Relaxed structures: Au3Cu2

Films of Au3Cu2 with (001) faces were cut to different thicknesses. Each has the bulk's composition, and bare surfaces. Indices refer to the conventional cell of the ordered crystal (C2/m). On the tetragonal axes of the simpler crystal in which Cu and Au aren't told apart, (001) is of the type {111}. The in-plane lattice was held at the bulk's, and all atoms relaxed.

Au3Cu2 (C2/m), relaxed in PBEsol:
{"group": "C2/m", "cell": {"a": 8.364, "b": 3.99, "c": 5.846, "beta": 130.31}, "sites": [["Au", "2a", 0, 0, 0], ["Au", "4i", 0.2052, 0, 0.6236], ["Cu", "4i", 0.0924, 0.5, 0.7888]]}

The (001) surface of Au3Cu2 (C2/m), 4.5 Å film, relaxed in r2SCAN:
5
Lattice="3.9982 0 0 -1.9991 4.2389 0 0 0 16.3554" pbc="T T F"
Au 0 0.673 6.586
Cu 1.999 2.201 7.247
Au 0 3.833 8.178
Cu 0 1.225 9.109
Au 1.999 2.753 9.77

The (001) surface of Au3Cu2 (C2/m), 4.5 Å film, relaxed in PBEsol:
5
Lattice="3.9899 0 0 -1.9949 4.1817 0 0 0 16.3554" pbc="T T F"
Au 0 0.65 6.603
Cu 1.995 2.17 7.245
Au 0 3.781 8.178
Cu 0 1.21 9.11
Au 1.995 2.73 9.752

The (001) surface of Au3Cu2 (C2/m), 8.9 Å film, relaxed in r2SCAN:
10
Lattice="3.9982 0 0 -1.9991 4.2389 0 0 0 20.8128" pbc="T T F"
Au 0 0.635 6.621
Cu 1.999 2.071 7.34
Au 0 3.607 8.005
Cu 0 1.149 9.167
Au 1.999 2.789 9.914
Au 1.999 0.231 10.898
Cu 0 1.872 11.645
Au 1.999 3.652 12.808
Cu 1.999 0.95 13.473
Au 0 2.385 14.192

The (001) surface of Au3Cu2 (C2/m), 8.9 Å film, relaxed in PBEsol:
10
Lattice="3.9899 0 0 -1.9949 4.1817 0 0 0 20.8128" pbc="T T F"
Au 0 0.64 6.648
Cu 1.995 2.08 7.351
Au 0 3.599 8.045
Cu 0 1.145 9.171
Au 1.995 2.758 9.917
Au 1.995 0.222 10.896
Cu 0 1.834 11.642
Au 1.995 3.562 12.768
Cu 1.995 0.9 13.462
Au 0 2.339 14.165

The (001) surface of Au3Cu2 (C2/m), 13.4 Å film, relaxed in r2SCAN:
15
Lattice="3.9982 0 0 -1.9991 4.2389 0 0 0 25.2702" pbc="T T F"
Au 0 0.601 6.589
Cu 1.999 2.028 7.313
Au 0 3.573 7.973
Cu 0 1.109 9.149
Au 1.999 2.752 9.856
Au 1.999 0.22 10.917
Cu 0 1.81 11.707
Au 1.999 3.426 12.635
Cu 1.999 0.804 13.564
Au 0 2.394 14.354
Au 1.999 4.101 15.414
Cu 1.999 1.505 16.121
Au 0 3.28 17.297
Cu 0 0.585 17.958
Au 1.999 2.013 18.681

The (001) surface of Au3Cu2 (C2/m), 13.4 Å film, relaxed in PBEsol:
15
Lattice="3.9899 0 0 -1.9949 4.1817 0 0 0 25.2702" pbc="T T F"
Au 0 0.624 6.644
Cu 1.995 2.063 7.332
Au 0 3.584 8.041
Cu 0 1.12 9.179
Au 1.995 2.73 9.879
Au 1.995 0.216 10.928
Cu 0 1.788 11.717
Au 1.995 3.38 12.635
Cu 1.995 0.791 13.553
Au 0 2.362 14.342
Au 1.995 4.03 15.391
Cu 1.995 1.459 16.091
Au 0 3.176 17.229
Cu 0 0.515 17.938
Au 1.995 1.955 18.626
